Relaxed structures from a DFT study of interstitial P in ZrO2 (Pca21)

They can include metastable forms and reference structures, such as a clean host or a free molecule. Learned potentials proposed many of the starting structures, and made any amorphous part.

A periodic cell (O64PZr32, charge +2, net moment 1 μB), relaxed in DD-RSH-CAM:
97
Lattice="10.5722 0 0 5.2861 -10.1442 0 5.2861 0 -10.1948" pbc="T T T"
Zr 18.682 -6.272 -10.18
Zr 10.76 -3.936 -10.175
Zr 10.739 -8.942 -10.134
Zr 8.055 -1.241 -10.143
O 9.382 -4.927 -8.952
O 12.022 -0.199 -8.981
O 14.705 -9.981 -8.909
O 19.947 -9.994 -8.89
O 12.042 -5.252 -8.943
O 17.317 -5.243 -8.924
O 14.682 -4.924 -8.922
O 6.756 -0.17 -8.902
O 16.619 -7.948 -8.405
O 8.716 -7.325 -8.433
O 13.989 -7.284 -8.393
O 11.341 -2.889 -8.419
O 6.034 -2.823 -8.439
O 8.691 -2.192 -8.37
O 13.976 -2.236 -8.428
O 11.367 -7.947 -8.341
Zr 13.21 -9.01 -7.764
Zr 18.333 -8.984 -7.716
Zr 10.448 -6.261 -7.682
Zr 15.737 -6.272 -7.656
Zr 7.776 -3.853 -7.697
Zr 13.09 -3.927 -7.669
Zr 10.495 -1.189 -7.661
Zr 5.076 -1.231 -7.646
O 14.495 -10.023 -6.397
O 11.895 -5.318 -6.399
O 6.514 -5.207 -6.387
O 14.483 -4.905 -6.38
O 9.179 -4.715 -6.428
O 6.657 -0.209 -6.402
O 11.793 -0.135 -6.386
O 9.024 -10.016 -6.338
O 15.217 -7.303 -5.855
O 9.89 -6.937 -5.863
O 7.238 -2.873 -5.865
O 12.536 -2.925 -5.89
O 4.584 -2.203 -5.881
O 7.444 -7.903 -5.809
O 10.001 -2.228 -5.845
O 12.676 -8.161 -5.74
P 11.688 -9.281 -5.26
Zr 8.069 -5.987 -5.169
Zr 13.494 -6.226 -5.085
Zr 10.817 -3.973 -5.113
Zr 5.458 -3.841 -5.083
Zr 8.337 -1.352 -5.13
Zr 16.089 -8.986 -5.049
Zr 13.345 -1.312 -5.034
Zr 9.381 -8.548 -4.817
O 12.297 -10.107 -4.067
O 14.704 -4.979 -3.857
O 14.781 -10.017 -3.818
O 12.057 -5.289 -3.842
O 6.742 -5.179 -3.808
O 9.386 -4.902 -3.843
O 11.999 -0.298 -3.788
O 4.031 -0.051 -3.615
O 3.409 -2.4 -3.353
O 6.024 -7.965 -3.277
O 11.236 -7.959 -3.257
O 8.652 -7.302 -3.326
O 13.961 -7.297 -3.316
O 11.323 -2.922 -3.331
O 6.066 -2.796 -3.345
O 8.699 -2.232 -3.311
Zr 13.12 -8.898 -2.476
Zr 5.159 -6.294 -2.533
Zr 10.436 -6.297 -2.542
Zr 13.039 -3.957 -2.526
Zr 7.788 -3.88 -2.519
Zr 10.456 -1.234 -2.544
Zr 7.71 -9.049 -2.447
Zr 5.059 -1.327 -2.408
O 6.48 -0.174 -1.392
O 14.405 -10.006 -1.259
O 6.501 -5.256 -1.277
O 11.764 -5.274 -1.268
O 3.849 -4.958 -1.291
O 9.124 -4.925 -1.276
O 9.106 -10.037 -1.158
O 1.162 -0.181 -1.227
O 4.553 -7.325 -0.775
O 9.839 -7.314 -0.76
O 12.471 -2.881 -0.773
O 7.167 -2.844 -0.796
O 9.827 -2.261 -0.77
O 12.496 -7.952 -0.736
O 7.183 -7.94 -0.688
O 4.508 -2.292 -0.721
Zr 10.738 -8.981 -0.051
Zr 8.114 -6.279 -0.007
Zr 10.731 -3.908 -0.01
Zr 8.114 -1.224 -0.025

A periodic cell (O64PZr32, charge +1), relaxed in DD-RSH-CAM:
97
Lattice="10.5722 0 0 5.2861 -10.1442 0 5.2861 0 -10.1948" pbc="T T T"
Zr 16.109 -8.921 -10.158
Zr 18.698 -6.253 -10.19
Zr 10.716 -3.854 -10.184
Zr 16.097 -3.816 -10.19
Zr 13.357 -1.184 -10.184
Zr 10.66 -9 -10.088
Zr 8.103 -1.173 -10.103
P 13.702 -8.474 -9.811
O 19.922 -9.995 -8.89
O 17.347 -5.252 -8.927
O 12.055 -5.197 -8.922
O 9.417 -4.949 -8.921
O 14.684 -4.896 -8.926
O 12.085 -0.127 -8.901
O 6.586 -0.435 -8.791
O 9.512 -0.03 -8.821
O 13.831 -7.354 -8.604
O 16.568 -7.901 -8.388
O 8.658 -7.318 -8.431
O 11.303 -2.863 -8.422
O 8.654 -2.305 -8.401
O 13.918 -2.239 -8.404
O 11.246 -8.006 -8.348
O 5.975 -2.969 -8.324
Zr 18.342 -8.957 -7.607
Zr 10.4 -6.288 -7.625
Zr 15.753 -6.226 -7.632
Zr 7.773 -3.906 -7.615
Zr 13.034 -3.868 -7.6
Zr 5.057 -1.27 -7.624
Zr 12.887 -9.146 -7.531
Zr 10.445 -1.271 -7.549
O 9.072 -10.03 -6.36
O 6.454 -5.26 -6.367
O 11.741 -5.242 -6.364
O 9.103 -4.961 -6.369
O 14.383 -4.952 -6.388
O 14.341 -10.035 -6.302
O 6.401 -0.201 -6.298
O 11.719 -0.146 -6.337
O 12.44 -7.929 -5.86
O 9.806 -7.326 -5.88
O 15.089 -7.327 -5.95
O 12.427 -2.833 -5.887
O 7.176 -7.933 -5.827
O 7.194 -2.887 -5.814
O 4.504 -2.277 -5.846
O 9.801 -2.269 -5.812
Zr 10.714 -8.935 -5.051
Zr 15.976 -8.947 -5.088
Zr 8.093 -6.287 -5.068
Zr 13.371 -6.285 -5.097
Zr 5.434 -3.893 -5.088
Zr 10.721 -3.903 -5.06
Zr 13.361 -1.22 -5.086
Zr 8.073 -1.224 -5.027
O 9.362 -9.977 -3.828
O 14.689 -9.978 -3.777
O 6.729 -5.234 -3.831
O 12.054 -5.21 -3.831
O 9.37 -4.913 -3.827
O 14.673 -4.921 -3.827
O 12.021 -0.181 -3.814
O 6.737 -0.145 -3.793
O 6.062 -7.917 -3.303
O 11.333 -7.899 -3.322
O 8.704 -7.31 -3.322
O 13.996 -7.31 -3.349
O 6.02 -2.83 -3.328
O 11.307 -2.841 -3.292
O 3.384 -2.217 -3.328
O 8.681 -2.176 -3.254
Zr 7.798 -8.997 -2.657
Zr 5.136 -6.267 -2.556
Zr 7.742 -3.822 -2.609
Zr 13.074 -8.959 -2.537
Zr 10.473 -6.233 -2.537
Zr 13.075 -3.868 -2.541
Zr 5.116 -1.18 -2.52
Zr 10.442 -1.164 -2.487
O 9.078 -10.038 -1.338
O 6.531 -5.195 -1.3
O 11.838 -5.158 -1.287
O 3.878 -4.916 -1.278
O 9.209 -4.663 -1.331
O 6.485 -0.169 -1.267
O 14.388 -9.97 -1.242
O 1.192 0 -1.239
O 12.523 -7.882 -0.804
O 4.654 -7.307 -0.759
O 9.96 -7.009 -0.762
O 7.208 -2.861 -0.76
O 1.922 -2.779 -0.765
O 4.551 -2.225 -0.767
O 7.453 -7.747 -0.708
O 9.906 -2.122 -0.677
Zr 8.161 -5.842 -0.095

A periodic cell (O64PZr32, net moment 1 μB), relaxed in DD-RSH-CAM:
97
Lattice="10.5722 0 0 5.2861 -10.1442 0 5.2861 0 -10.1948" pbc="T T T"
Zr 16.036 -8.964 -10.178
Zr 13.377 -6.295 -10.182
Zr 16.019 -3.891 -10.187
Zr 8.124 -1.217 -10.168
Zr 13.39 -1.211 -10.183
O 20.012 -10.013 -9.042
O 6.8 -0.109 -8.957
O 14.721 -10.007 -8.902
O 11.997 -5.248 -8.903
O 17.267 -5.193 -8.948
O 14.644 -4.928 -8.914
O 9.359 -4.806 -8.914
O 12.069 -0.152 -8.908
O 11.173 -7.844 -8.588
O 16.558 -7.916 -8.4
O 13.883 -7.339 -8.389
O 8.504 -7.068 -8.414
O 11.334 -2.853 -8.418
O 6.048 -2.828 -8.422
O 8.666 -2.191 -8.365
O 13.98 -2.224 -8.414
Zr 7.735 -3.859 -7.65
Zr 13.074 -3.879 -7.652
Zr 13.128 -9.053 -7.582
Zr 18.308 -8.886 -7.605
Zr 15.684 -6.258 -7.633
Zr 10.322 -6.07 -7.584
Zr 5.178 -1.194 -7.577
Zr 10.467 -1.196 -7.631
P 10.284 -8.716 -7.519
O 14.468 -9.99 -6.367
O 6.47 -5.254 -6.385
O 11.763 -5.213 -6.375
O 9.122 -4.87 -6.366
O 14.396 -4.936 -6.372
O 11.763 -0.145 -6.366
O 9.075 -10.106 -6.325
O 6.654 -0.394 -6.255
O 15.164 -7.298 -5.856
O 12.499 -2.864 -5.874
O 12.555 -7.971 -5.842
O 7.254 -7.927 -5.822
O 7.252 -2.951 -5.804
O 4.584 -2.279 -5.848
O 9.888 -2.224 -5.837
O 9.933 -7.089 -5.508
Zr 16.042 -8.968 -5.074
Zr 13.401 -6.272 -5.087
Zr 5.478 -3.908 -5.079
Zr 10.757 -3.892 -5.067
Zr 8.14 -1.242 -5.073
Zr 13.384 -1.248 -5.059
Zr 10.84 -8.966 -5.014
Zr 8.122 -6.263 -5.036
O 9.426 -9.988 -3.793
O 14.713 -10.023 -3.838
O 6.745 -5.249 -3.794
O 12.05 -5.239 -3.825
O 9.38 -4.865 -3.78
O 14.685 -4.934 -3.821
O 12.066 -0.169 -3.841
O 6.791 -0.145 -3.769
O 6.03 -7.962 -3.285
O 13.971 -7.311 -3.34
O 6.042 -2.857 -3.294
O 11.351 -2.863 -3.328
O 3.405 -2.238 -3.286
O 8.681 -2.244 -3.273
O 11.343 -7.926 -3.248
O 8.634 -7.261 -3.211
Zr 7.82 -8.986 -2.561
Zr 10.422 -1.238 -2.573
Zr 13.083 -8.94 -2.517
Zr 5.138 -6.28 -2.546
Zr 10.404 -6.265 -2.548
Zr 7.781 -3.903 -2.525
Zr 13.083 -3.9 -2.53
Zr 5.159 -1.199 -2.521
O 14.437 -10.015 -1.318
O 6.487 -5.261 -1.257
O 11.755 -5.229 -1.289
O 3.858 -4.921 -1.271
O 1.237 -0.221 -1.336
O 9.141 -9.993 -1.25
O 9.121 -4.93 -1.248
O 6.502 -0.178 -1.246
O 7.201 -7.957 -0.781
O 4.526 -7.343 -0.832
O 1.94 -2.874 -0.752
O 9.862 -2.23 -0.779
O 12.495 -7.937 -0.74
O 9.853 -7.294 -0.733
O 7.22 -2.876 -0.747
O 4.584 -2.224 -0.746
Zr 5.469 -9.019 -0.214
Zr 13.347 -6.247 -0.003
Zr 5.474 -3.89 -0.002

A periodic cell (O64PZr32, charge -1), relaxed in DD-RSH-CAM:
97
Lattice="10.5722 0 0 5.2861 -10.1442 0 5.2861 0 -10.1948" pbc="T T T"
Zr 16.038 -8.96 -10.168
Zr 13.361 -6.309 -10.166
Zr 18.636 -6.251 -10.187
Zr 10.748 -3.909 -10.174
Zr 16.001 -3.884 -10.176
Zr 8.123 -1.222 -10.171
O 14.67 -0.051 -9.171
O 6.792 -0.123 -8.962
O 14.709 -10.009 -8.914
O 12.026 -5.221 -8.9
O 17.275 -5.194 -8.94
O 14.667 -4.947 -8.907
O 9.362 -4.844 -8.901
O 12.053 -0.165 -8.913
O 11.271 -7.776 -8.649
O 16.578 -7.935 -8.394
O 13.909 -7.335 -8.366
O 8.506 -7.097 -8.419
O 11.318 -2.856 -8.407
O 6.045 -2.814 -8.426
O 13.962 -2.27 -8.422
O 8.671 -2.198 -8.375
Zr 13.105 -9.038 -7.566
Zr 18.384 -8.912 -7.641
Zr 15.705 -6.277 -7.633
Zr 7.742 -3.86 -7.649
Zr 13.082 -3.882 -7.647
Zr 10.471 -1.189 -7.642
Zr 5.148 -1.138 -7.637
P 10.386 -8.64 -7.507
Zr 10.333 -6.135 -7.514
O 14.484 -9.981 -6.388
O 6.476 -5.247 -6.384
O 11.78 -5.231 -6.353
O 9.12 -4.862 -6.351
O 14.416 -4.928 -6.367
O 11.801 -0.158 -6.378
O 9.114 -10.063 -6.306
O 6.654 -0.387 -6.281
O 7.294 -7.93 -5.85
O 12.501 -2.868 -5.857
O 4.578 -2.257 -5.862
O 12.608 -7.983 -5.768
O 15.191 -7.283 -5.839
O 7.252 -2.946 -5.806
O 9.892 -2.217 -5.837
O 9.939 -7.021 -5.392
Zr 16.068 -8.966 -5.106
Zr 13.415 -6.254 -5.076
Zr 5.477 -3.885 -5.094
Zr 10.753 -3.891 -5.066
Zr 8.138 -1.229 -5.09
Zr 13.396 -1.239 -5.07
Zr 10.833 -8.921 -5.01
Zr 8.104 -6.257 -5.021
O 14.719 -10.007 -3.872
O 9.42 -9.979 -3.79
O 6.734 -5.236 -3.785
O 12.048 -5.233 -3.811
O 14.687 -4.922 -3.817
O 9.368 -4.838 -3.758
O 12.063 -0.167 -3.843
O 6.786 -0.13 -3.785
O 6.031 -7.95 -3.32
O 13.964 -7.288 -3.315
O 11.341 -2.864 -3.327
O 6.028 -2.846 -3.305
O 3.395 -2.234 -3.29
O 8.658 -2.228 -3.282
O 11.331 -7.921 -3.212
O 8.605 -7.247 -3.179
Zr 10.406 -1.229 -2.591
Zr 7.802 -8.98 -2.549
Zr 13.078 -8.93 -2.529
Zr 5.137 -6.287 -2.543
Zr 10.381 -6.26 -2.545
Zr 7.773 -3.897 -2.518
Zr 13.069 -3.894 -2.523
Zr 5.147 -1.196 -2.53
O 14.421 -10.023 -1.374
O 9.129 -10.004 -1.254
O 11.738 -5.227 -1.279
O 3.844 -4.929 -1.267
O 1.207 -0.218 -1.331
O 6.488 -0.18 -1.257
O 6.461 -5.285 -1.246
O 9.094 -4.952 -1.238
O 7.2 -7.968 -0.789
O 4.522 -7.361 -0.828
O 1.934 -2.873 -0.752
O 7.194 -2.918 -0.757
O 9.836 -2.267 -0.825
O 12.504 -7.948 -0.728
O 9.853 -7.301 -0.719
O 4.58 -2.235 -0.75
Zr 5.443 -9.04 -0.171
Zr 8.073 -1.219 -0.031

A periodic cell (O64PZr32, charge -2, net moment 1 μB), relaxed in DD-RSH-CAM:
97
Lattice="10.5722 0 0 5.2861 -10.1442 0 5.2861 0 -10.1948" pbc="T T T"
Zr 13.32 -6.269 -10.184
Zr 18.657 -6.324 -10.155
Zr 10.569 -3.78 -10.096
O 8.886 -2.772 -9.133
O 19.837 -9.869 -8.966
O 17.305 -5.326 -9.009
O 14.649 -4.917 -8.985
O 6.675 -0.214 -8.956
O 11.939 -0.166 -8.982
O 14.586 -10.088 -8.93
O 12.04 -5.223 -8.913
O 9.461 -5.122 -8.885
O 11.292 -7.987 -8.434
O 16.513 -7.953 -8.41
O 13.922 -7.309 -8.41
O 8.619 -7.323 -8.33
O 13.809 -2.096 -8.33
O 11.227 -2.903 -8.222
P 5.799 -3.029 -8.098
Zr 13.065 -9.004 -7.657
Zr 18.217 -8.949 -7.673
Zr 15.745 -6.208 -7.679
Zr 13.047 -3.865 -7.653
Zr 10.489 -6.34 -7.611
Zr 8.059 -3.846 -7.567
Zr 4.99 -0.828 -7.573
Zr 10.276 -1.224 -7.529
O 8.316 -1.803 -7.142
O 6.609 -5.367 -6.385
O 11.846 -5.259 -6.391
O 14.473 -4.874 -6.42
O 11.715 -0.179 -6.406
O 6.426 -0.027 -6.374
O 9.023 -9.892 -6.348
O 14.464 -9.801 -6.309
O 9.273 -4.906 -6.324
O 12.48 -7.87 -5.887
O 15.175 -7.22 -5.85
O 7.186 -7.967 -5.818
O 9.849 -7.271 -5.813
O 12.569 -2.928 -5.797
O 4.608 -2.05 -5.654
O 10.066 -2.119 -5.528
O 7.364 -3.15 -5.411
Zr 5.503 -3.851 -5.158
Zr 16 -8.941 -5.087
Zr 8.072 -6.255 -5.106
Zr 13.43 -6.254 -5.135
Zr 10.796 -3.933 -5.051
Zr 8.149 -1.277 -5.123
Zr 13.342 -1.206 -5.092
Zr 10.737 -8.907 -5.041
O 12.039 -5.261 -3.865
O 6.746 -0.169 -3.872
O 14.651 -10.012 -3.806
O 9.34 -9.939 -3.835
O 6.691 -5.311 -3.797
O 9.359 -4.943 -3.817
O 14.669 -4.896 -3.834
O 11.995 -0.17 -3.844
O 11.301 -7.954 -3.283
O 5.978 -7.949 -3.263
O 8.627 -7.32 -3.316
O 13.928 -7.311 -3.332
O 5.946 -2.91 -3.26
O 3.282 -2.179 -3.304
O 11.266 -2.957 -3.237
O 8.604 -2.21 -3.184
Zr 5.11 -1.189 -2.653
Zr 7.728 -8.975 -2.569
Zr 13.071 -8.994 -2.557
Zr 10.358 -6.311 -2.57
Zr 7.665 -3.892 -2.561
Zr 13.072 -3.907 -2.579
Zr 10.37 -1.252 -2.562
Zr 5.111 -6.248 -2.537
O 11.76 -5.324 -1.374
O 9.097 -9.979 -1.286
O 14.397 -10.019 -1.283
O 6.411 -5.235 -1.256
O 9.059 -4.955 -1.318
O 1.167 -0.188 -1.316
O 6.451 -0.177 -1.331
O 3.776 -4.925 -1.238
O 4.555 -2.2 -0.991
O 12.38 -2.868 -0.875
O 7.182 -7.95 -0.763
O 4.538 -7.339 -0.781
O 9.823 -7.303 -0.77
O 9.78 -2.255 -0.76
O 12.474 -7.994 -0.73
O 7.127 -2.881 -0.657
Zr 10.695 -3.986 -0.22
Zr 5.442 -8.986 -0.059
Zr 2.809 -1.27 -0.092
Zr 10.697 -9.004 -0.03
Zr 8.04 -1.212 -0.003

A periodic cell (O64PZr32, charge -3), relaxed in DD-RSH-CAM:
97
Lattice="10.5722 0 0 5.2861 -10.1442 0 5.2861 0 -10.1948" pbc="T T T"
Zr 18.653 -6.314 -10.165
Zr 13.327 -1.211 -10.194
Zr 10.566 -3.777 -10.089
O 8.912 -2.731 -9.128
O 19.865 -9.902 -8.968
O 17.262 -5.39 -9.042
O 14.553 -4.999 -9.042
O 6.695 -0.202 -8.966
O 11.945 -0.157 -8.978
O 14.602 -10.089 -8.932
O 12.001 -5.225 -8.917
O 9.433 -5.104 -8.899
O 11.295 -7.975 -8.435
O 16.519 -7.951 -8.388
O 8.634 -7.334 -8.354
O 13.916 -7.338 -8.423
O 13.761 -2.079 -8.341
O 11.228 -2.905 -8.211
P 16.295 -3.185 -7.959
Zr 13.08 -9.005 -7.662
Zr 18.243 -8.954 -7.675
Zr 15.741 -6.158 -7.686
Zr 13.071 -3.875 -7.667
Zr 10.473 -6.317 -7.629
Zr 5.042 -0.912 -7.591
Zr 8.061 -3.732 -7.547
Zr 10.308 -1.203 -7.53
O 8.359 -1.739 -7.132
O 9.063 -9.914 -6.37
O 6.622 -5.411 -6.36
O 11.834 -5.262 -6.398
O 14.417 -4.934 -6.407
O 11.744 -0.189 -6.406
O 6.442 -0.05 -6.375
O 14.493 -9.78 -6.309
O 9.27 -4.896 -6.333
O 12.481 -7.891 -5.885
O 7.216 -7.993 -5.809
O 9.854 -7.275 -5.828
O 15.183 -7.217 -5.824
O 12.591 -2.929 -5.804
O 4.621 -2.03 -5.598
O 10.084 -2.113 -5.523
O 7.38 -3.127 -5.413
Zr 5.508 -3.858 -5.196
Zr 10.734 -8.921 -5.066
Zr 16.013 -8.928 -5.096
Zr 8.083 -6.251 -5.117
Zr 13.416 -6.272 -5.13
Zr 10.804 -3.935 -5.065
Zr 8.164 -1.246 -5.12
Zr 13.353 -1.196 -5.097
O 12.034 -5.257 -3.865
O 6.744 -0.165 -3.871
O 14.655 -10.007 -3.803
O 9.34 -9.928 -3.836
O 6.695 -5.301 -3.8
O 9.365 -4.936 -3.83
O 14.666 -4.889 -3.843
O 11.999 -0.168 -3.84
O 5.977 -7.941 -3.267
O 11.295 -7.946 -3.301
O 8.623 -7.309 -3.308
O 13.922 -7.306 -3.314
O 5.953 -2.904 -3.268
O 3.271 -2.167 -3.292
O 11.266 -2.947 -3.244
O 8.606 -2.203 -3.172
Zr 5.104 -1.193 -2.658
Zr 7.729 -8.968 -2.568
Zr 13.056 -8.991 -2.554
Zr 10.359 -6.297 -2.567
Zr 5.106 -6.238 -2.55
Zr 7.663 -3.892 -2.564
Zr 13.058 -3.9 -2.575
Zr 10.374 -1.251 -2.559
O 11.748 -5.306 -1.371
O 9.087 -9.979 -1.291
O 14.387 -10.015 -1.287
O 6.407 -5.237 -1.261
O 9.056 -4.948 -1.331
O 1.154 -0.191 -1.317
O 6.435 -0.17 -1.331
O 3.774 -4.922 -1.248
O 4.556 -2.211 -1.001
O 12.381 -2.867 -0.864
O 7.178 -7.971 -0.767
O 4.545 -7.336 -0.785
O 9.817 -7.308 -0.782
O 12.469 -7.988 -0.737
O 7.124 -2.884 -0.656
O 9.791 -2.248 -0.729
Zr 10.685 -3.988 -0.152
Zr 2.804 -1.262 -0.093
Zr 5.435 -8.985 -0.049
Zr 10.69 -8.988 -0.01
Zr 8.011 -6.262 -0.004

A periodic cell (O64PZr32, charge +4, atomic moments summing to 0.8 μB), relaxed in r2SCAN:
97
Lattice="10.5722 0 0 5.2861 -10.1442 0 5.2861 0 -10.1948" pbc="T T T"
Zr 16.508 -8.999 -10.186
Zr 18.728 -6.193 -10.188
Zr 7.987 -1.252 -10.173
Zr 10.651 -9.002 -10.134
P 14.186 -8.432 -10.075
O 14.288 -9.741 -9.018
O 19.877 -9.955 -8.885
O 17.29 -5.262 -8.931
O 11.961 -5.205 -8.904
O 14.605 -4.909 -8.929
O 9.345 -4.846 -8.917
O 6.579 -0.241 -8.884
O 12.01 -0.239 -8.877
O 13.934 -7.432 -8.731
O 16.632 -7.963 -8.36
O 8.644 -7.265 -8.379
O 5.995 -2.911 -8.363
O 13.922 -2.216 -8.37
O 8.619 -2.114 -8.368
O 11.268 -7.952 -8.329
O 11.248 -2.878 -8.348
Zr 15.75 -6.249 -7.664
Zr 18.383 -8.957 -7.551
Zr 10.377 -6.248 -7.634
Zr 7.768 -3.877 -7.645
Zr 13.032 -3.862 -7.594
Zr 5.08 -1.231 -7.63
Zr 10.417 -1.23 -7.578
Zr 12.861 -9.032 -7.502
O 14.399 -10.002 -6.407
O 6.506 -5.287 -6.396
O 11.79 -5.279 -6.366
O 9.138 -4.894 -6.37
O 14.442 -4.92 -6.402
O 11.765 -0.182 -6.355
O 9.129 -9.991 -6.3
O 6.448 -0.209 -6.327
O 15.073 -7.325 -5.984
O 7.199 -7.972 -5.754
O 12.451 -7.969 -5.768
O 9.824 -7.281 -5.819
O 7.214 -2.911 -5.813
O 12.483 -2.898 -5.808
O 4.547 -2.228 -5.804
O 9.862 -2.211 -5.831
Zr 15.972 -8.964 -5.132
Zr 8.082 -6.252 -5.092
Zr 13.375 -6.253 -5.117
Zr 5.431 -3.919 -5.13
Zr 10.715 -3.92 -5.1
Zr 8.077 -1.216 -5.093
Zr 13.366 -1.232 -5.064
Zr 10.68 -8.958 -5.032
O 14.64 -9.974 -3.845
O 6.68 -5.26 -3.839
O 11.968 -5.291 -3.832
O 9.33 -4.893 -3.833
O 14.602 -4.878 -3.846
O 6.7 -0.195 -3.837
O 11.96 -0.212 -3.843
O 9.321 -9.973 -3.735
O 13.978 -7.279 -3.342
O 5.99 -2.877 -3.284
O 11.281 -2.9 -3.272
O 8.647 -2.174 -3.26
O 6.011 -7.958 -3.249
O 11.281 -7.98 -3.214
O 8.641 -7.257 -3.236
O 3.35 -2.178 -3.211
Zr 7.723 -8.984 -2.678
Zr 13.118 -8.991 -2.632
Zr 5.114 -6.241 -2.572
Zr 10.431 -6.241 -2.599
Zr 7.763 -3.869 -2.617
Zr 13.034 -3.911 -2.583
Zr 5.171 -1.224 -2.562
Zr 10.433 -1.184 -2.556
O 14.48 -9.946 -1.271
O 11.801 -5.297 -1.275
O 6.509 -5.232 -1.3
O 3.89 -4.84 -1.282
O 9.198 -4.797 -1.314
O 6.64 -0.281 -1.319
O 1.273 -0.128 -1.274
O 9.178 -9.607 -1.125
O 12.654 -7.9 -0.819
O 4.71 -7.227 -0.702
O 9.777 -7.22 -0.664
O 1.94 -2.927 -0.722
O 7.229 -2.942 -0.697
O 9.916 -2.162 -0.697
O 4.563 -2.035 -0.68
O 7.464 -8.033 -0.503
Zr 8.018 -5.897 -0.042
Zr 10.763 -3.9 -0.008
Zr 5.405 -3.81 -0.004
Zr 8.15 -1.249 -0.015

A periodic cell (O64PZr32, charge +2, net moment 1 μB), relaxed in DD-RSH-CAM:
97
Lattice="10.5722 0 0 5.2861 -10.1442 0 5.2861 0 -10.1948" pbc="T T T"
Zr 13.495 -6.226 -10.182
Zr 16.034 -3.84 -10.179
Zr 16.087 -8.987 -10.145
Zr 13.341 -1.313 -10.134
Zr 19.955 -8.55 -9.918
O 12.305 -10.105 -9.17
O 14.706 -4.979 -8.953
O 14.784 -10.022 -8.914
O 12.057 -5.288 -8.939
O 17.316 -5.182 -8.907
O 9.384 -4.903 -8.941
O 11.998 -0.301 -8.882
O 14.6 -0.045 -8.714
O 13.98 -2.4 -8.451
O 11.235 -7.959 -8.351
O 16.595 -7.966 -8.375
O 8.65 -7.304 -8.423
O 13.962 -7.297 -8.413
O 11.322 -2.922 -8.426
O 6.067 -2.795 -8.443
O 8.7 -2.233 -8.408
Zr 13.119 -8.897 -7.572
Zr 10.436 -6.295 -7.641
Zr 15.732 -6.296 -7.628
Zr 13.039 -3.956 -7.623
Zr 7.789 -3.881 -7.617
Zr 10.454 -1.235 -7.638
Zr 18.275 -9.049 -7.543
Zr 5.058 -1.328 -7.507
O 6.477 -0.172 -6.49
O 14.405 -10.006 -6.356
O 6.5 -5.255 -6.374
O 11.764 -5.274 -6.366
O 14.421 -4.959 -6.388
O 9.125 -4.926 -6.374
O 9.103 -10.036 -6.255
O 11.734 -0.184 -6.323
O 9.839 -7.314 -5.859
O 15.122 -7.327 -5.873
O 12.47 -2.881 -5.871
O 7.164 -2.844 -5.896
O 9.825 -2.263 -5.866
O 12.496 -7.952 -5.83
O 7.183 -7.941 -5.784
O 4.506 -2.292 -5.817
Zr 10.737 -8.98 -5.149
Zr 8.114 -6.28 -5.106
Zr 13.395 -6.272 -5.082
Zr 5.474 -3.936 -5.078
Zr 10.729 -3.909 -5.107
Zr 8.113 -1.224 -5.126
Zr 16.024 -8.942 -5.038
Zr 13.338 -1.242 -5.044
O 14.667 -4.926 -3.855
O 6.735 -0.197 -3.884
O 9.418 -9.981 -3.813
O 14.659 -9.994 -3.793
O 6.756 -5.25 -3.847
O 12.031 -5.242 -3.826
O 9.396 -4.924 -3.825
O 12.043 -0.168 -3.806
O 11.333 -7.949 -3.306
O 8.702 -7.283 -3.295
O 14.002 -7.323 -3.333
O 6.055 -2.889 -3.321
O 11.321 -2.823 -3.343
O 3.406 -2.192 -3.272
O 8.689 -2.234 -3.331
O 6.082 -7.946 -3.246
Zr 7.925 -9.009 -2.668
Zr 13.047 -8.983 -2.618
Zr 5.164 -6.26 -2.587
Zr 10.452 -6.271 -2.559
Zr 7.806 -3.927 -2.571
Zr 13.062 -3.852 -2.599
Zr 5.208 -1.188 -2.563
Zr 10.362 -1.231 -2.55
O 9.208 -10.022 -1.3
O 6.609 -5.317 -1.301
O 11.804 -5.208 -1.287
O 9.2 -4.904 -1.28
O 3.893 -4.717 -1.33
O 1.373 -0.209 -1.306
O 6.506 -0.134 -1.29
O 14.312 -10.015 -1.24
O 9.932 -7.303 -0.758
O 4.604 -6.939 -0.767
O 1.954 -2.873 -0.767
O 7.248 -2.926 -0.791
O 9.871 -2.201 -0.783
O 12.732 -7.906 -0.708
O 4.715 -2.228 -0.748
O 7.39 -8.157 -0.648
P 6.406 -9.278 -0.165
Zr 13.357 -5.99 -0.071
Zr 5.53 -3.973 -0.013
Zr 3.054 -1.353 -0.033
